Crystal record: ScRh5 (P6/mmm)

ScRh5 was built from DyNi5 (P6/mmm) by replacing Dy by Sc, then replacing Ni by Rh.

VASP relaxed the cell in PBE, with PBE PAW potentials (Sc_sv, Rh_pv), a 450 eV cutoff, Gaussian smearing of 0.1 eV. A copy was also relaxed with the machine-learned potential MACE-MPA-0.

Computing times, on virtual CPUs of a shared server
Method | k-points | One run
PBE (VASP) | 10×10×10 | 2.3 min on 1 CPU
r2SCAN (VASP) | 10×10×10 | 2.1 min on 8 CPUs
MACE-MPA-0 | n/a | under 1 s on 1 CPU
One run is the wall time to compute the 6-atom cell from scratch, at fixed geometry with those k-points, plus any analysis of its bands, orbitals and charges, which differs between methods.

A machine-learned potential finds that this structure, once disturbed, distorts and gains at least 153 meV per atom. The density of states is a broadened average over interpolated bands, and can be 20% or more from the value at the Fermi level itself.

The crystal is hexagonal (P6/mmm). Its primitive cell in POSCAR format:
ScRh5
1.0
0 2.5615 -4.4367
0 2.5615 4.4367
4.3338 0 0
Rh Sc
5 1
Direct
0 0.5 0.5
0.3333 0.6667 0
0.6667 0.3333 0
0.5 0 0.5
0.5 0.5 0.5
0 0 0

Formation energy (eV/atom): PBE gives −0.174, MACE-MPA-0 gives −0.163
Volume per atom (Å³): PBE gives 16.42, MACE-MPA-0 gives 16.63
Bulk modulus (GPa): MACE-MPA-0 gives 170
Density of states at E_F (states/eV per atom): PBE gives 1.34

It has no band gap in PBE, and the states at the Fermi level are mainly Rh d.

At 0 K, MACE-MPA-0 finds it unstable, with imaginary vibration at the zone centre (down to 78i cm⁻¹).